Crystal record: CaCuGa2Ge (I4mm)

CaCuGa2Ge was built from CaPdGa2Ge (I4mm) by replacing Pd by Cu.

r2SCAN: meta-GGA DFT (our DFT code), gave the structure
PBEsol: plane-wave DFT (our DFT code), relaxed for itself

Computing times, on virtual CPUs of a shared AMD EPYC server
Method | k-points | One run
r2SCAN (our DFT code) | 10×10×10 | 70 s on 1 CPU
PBEsol (our DFT code) | 10×10×10 | 43 s on 1 CPU
r2SCAN+rVV10 (VASP) | 10×10×10 | not given
r2SCAN-L (VASP) | 10×10×10 | not given
HSE06 (our DFT code) | 8×8×8 | 97 s on 6 CPUs
One run is the wall time to compute the 5-atom cell from scratch, at fixed geometry with those k-points, plus any analysis of its bands, orbitals and charges, which differs between methods.

The plasma energy is the unscreened one, from the bands' slopes on the Fermi surface, which was sampled on a fine grid of its own, and not on the k-mesh. It is not the plasmon's energy, which is shifted by transitions between bands. Among metals that have been measured, Drude fits to optical data mostly come within 10% of such values for simple and noble metals. They are up to about 40% lower for transition metals and their compounds, and lower still for strongly correlated ones. The mean over directions is a root mean square, and can be far from the value in any one direction: here the values in the basal plane and along c differ by a factor of up to 2.2. The resistivity is only the part that phonons cause in a perfect, ordered crystal, by the Boltzmann equation with harmonic phonons and no thermal expansion. In tests, half of 74 compounds measured 1.1 to 2 times r2SCAN's value, or 1.2 to 2.1 times PBEsol's, in part from their defects. A quarter measured more, carbides often several times as much, and a few about a third less than was computed. The mean over directions is the inverse of the mean conductivity, and is near a polycrystal's value.

{"space_group": "I4mm (No. 107)", "abc_angstrom": [4.108, 4.108, 10.858], "angles": [90, 90, 90], "sites": [["Ca", "2a", 0, 0, 0.0007], ["Ga", "4b", 0, 0.5, 0.2439], ["Ge", "2a", 0, 0, 0.4002], ["Cu", "2a", 0, 0, 0.6197]]}

At 0 K, r2SCAN finds no imaginary vibration in a supercell of 320 atoms.

Method | Formation energy (eV/atom) | Volume per atom (Å³) | Resistivity from phonons at 300 K (mean over directions), in μΩ cm | Drude plasma energy (mean over directions), in eV
r2SCAN | −0.434 | 18.32 | 11.5 | 5.29
PBEsol | −0.429 | 18.02 | 11.1 | 5.20

It has no band gap in r2SCAN. It has none in HSE06 either.